Crystal record: Sc2InCu3O6 (C2/m)

Sc2InCu3O6 was built from ScCuO2 (R-3m) by replacing 33.3% of the Sc by In in an ordered pattern.

Structure relaxed by PBEsol in the program VASP. Also run on that structure: the hybrid HSE06 (our DFT code). Relaxed separately: LDA+U (our DFT code; an effective U of 7 eV on Cu d (orthogonalised atomic orbitals)).

Computing times, on virtual CPUs of a shared Intel Xeon (Granite Rapids) server
Method | k-points | One run
PBEsol (VASP) | 6×6×5 | not given
LDA+U (our DFT code) | 6×6×5 | 52 s on 1 CPU
r2SCAN (our DFT code) | 6×6×5 | 82 s on 1 CPU
HSE06 (our DFT code) | 3×3×3 | 4.5 min on 1 CPU
One run is the wall time to compute the 12-atom cell from scratch, at fixed geometry with those k-points, plus any analysis of its bands, orbitals and charges, which differs between methods.

{"space_group": "C2/m (No. 12)", "abc_angstrom": [5.618, 9.736, 6], "angles": [90, 108.07, 90], "sites": [["O", "4i", 0.0984, 0, 0.3189], ["O", "8j", 0.1109, 0.3289, 0.3188], ["In", "2d", 0, 0.5, 0.5], ["Sc", "4h", 0, 0.1667, 0.5], ["Cu", "2a", 0, 0, 0], ["Cu", "4g", 0, 0.3268, 0]]}

Sc has 6 O at 2.12 Å; In has 6 O at 2.18 Å.

Band gap (eV): PBEsol gives 1.80, HSE06 gives 3.18, LDA+U gives 2.62
Formation energy (eV/atom): PBEsol gives −1.998
Volume per atom (Å³): PBEsol gives 13.00, LDA+U gives 12.61
Mean static permittivity: PBEsol gives 12.2
Harmonic-mean electron mass (m_e): LDA+U gives 0.599

In PBEsol the gap is direct in this ordered cell; the valence edge is mainly Cu d. Local-orbital LDA in the program CP2K disagrees on the harmonic-mean electron mass, giving 0.759 m_e.

At 0 K, PBEsol finds no imaginary vibration at the zone centre. Its PBEsol energy of mixing from ScCuO2 and InCuO2 in the R-3m structure is +23 meV/atom.